Trigonal Ni2PtCu4Al3 from first principles

Ni2PtCu4Al3 was derived from Co2PtCu4Al3 (P3m1; itself made from Cu2Al3 by substitution) by replacing Co by Ni.

Method
The geometry is from r2SCAN (VASP, 500 eV cutoff) under symmetry constraints. Values from the machine-learned potential MACE-MPA-0 and BEEF-vdW (VASP) follow a separate relaxation.

Computing times, on virtual CPUs of a shared Intel Xeon server
Method | k-points | One run
r2SCAN (VASP) | 10×10×4 | 1.8 min on 12 CPUs
BEEF-vdW (VASP) | 10×10×4 | 2.3 min on 6 CPUs
MACE-MPA-0 | n/a | under 1 s on 1 CPU
One run is the wall time to compute the 10-atom cell from scratch, at fixed geometry with those k-points, plus any analysis of its bands, orbitals and charges, which differs between methods.

The properties listed below are for a state with no moment on Ni. BEEF-vdW is a GGA with nonlocal correlation for dispersion forces, fitted with surface chemistry in mind. The density of states is a broadened average over interpolated bands, and can be 20% or more from the value at the Fermi level itself.

Properties
Formation energy (eV/atom): r2SCAN gives −0.170, MACE-MPA-0 gives −0.184, BEEF-vdW gives −0.155
Volume per atom (Å³): r2SCAN gives 13.84, MACE-MPA-0 gives 14.28, BEEF-vdW gives 14.55
Bulk modulus (GPa): MACE-MPA-0 gives 118
Density of states at E_F (states/eV per atom): r2SCAN gives 0.38, BEEF-vdW gives 0.42

It has no band gap in r2SCAN, and the states at the Fermi level are mainly Ni d and Cu d.

Stability
At 0 K, MACE-MPA-0 finds no imaginary vibration in a supercell of 40 atoms.

Structure
Trigonal, P3m1 (No. 156), with a = 4.024 Å, c = 9.874 Å
Al 1a (0, 0, 0.151), 1b (1/3, 2/3, 0.304), 1c (2/3, 1/3, 0.694)
Ni 1c (2/3, 1/3, 0.977), 1a (0, 0, 0.654)
Cu 1a (0, 0, 0.410), 1b (1/3, 2/3, 0.060), 1a (0, 0, 0.909), 1b (1/3, 2/3, 0.542)
Pt 1b (1/3, 2/3, 0.799)